Computed properties of Mg3PdZn2 (P4/mmm)

The starting structure is a calculated one from the Alexandria database (agm003438139).

Structure relaxed by r2SCAN in a DFT program. Relaxed separately: PBEsol.

Computing times, on virtual CPUs of a shared AMD EPYC server
Method | k-points | One run
r2SCAN | 12×12×4 | 43 s on 1 CPU
PBEsol | 12×12×4 | 20 s on 1 CPU
r2SCAN+D3(BJ)+SOC | 12×12×4 | 69 s on 1 CPU
HSE06 | 10×10×3 | 30 s on 4 CPUs
HSE12+SOC | 10×10×3 | 75 s on 12 CPUs
One run is the wall time to compute the 6-atom cell from scratch, at fixed geometry with those k-points, plus any analysis of its bands, orbitals and charges, which differs between methods.

The plasma energy is the unscreened one, from the bands' slopes on the Fermi surface, which was sampled on a fine grid of its own, and not on the k-mesh. It is not the plasmon's energy, which is shifted by transitions between bands. Among metals that have been measured, Drude fits to optical data mostly come within 10% of such values for simple and noble metals. They are up to about 40% lower for transition metals and their compounds, and lower still for strongly correlated ones. The mean over directions is a root mean square. The product ρλ of resistivity and mean free path follows from the Fermi surface alone, which was sampled on a fine grid of its own, and not on the k-mesh. It assumes one mean free path λ for all electrons, and gives neither ρ nor λ by itself. The smaller it is, the less resistivity a thin film's or wire's surfaces add. As a guide to real films it is rough: among metals that have been measured, fits to resistivity against thickness match it for some, and are larger for most, at times tenfold. The mean over directions is a harmonic one.

The crystal is tetragonal (P4/mmm). Its primitive cell in POSCAR format:
Mg3PdZn2
1.0
3.2208 0 0
0 3.2208 0
0 0 9.6877
Mg Zn Pd
3 2 1
Direct
0 0 0
0 0 0.3446
0 0 0.6554
0.5 0.5 0.1758
0.5 0.5 0.8242
0.5 0.5 0.5

At 0 K, PBEsol finds no imaginary vibration in a supercell of 192 atoms.

Property | r2SCAN | PBEsol
Formation energy (eV/atom) | −0.313 | −0.298
Volume per atom (Å³) | 16.75 | 16.61
Drude plasma energy (mean over directions), in eV | 7.12 | 7.08
Resistivity times mean free path, ρλ (mean over directions), in 10⁻¹⁶ Ω m² | 11.6 | 11.1

It has no band gap in r2SCAN. It has none in HSE06 or HSE12+SOC either.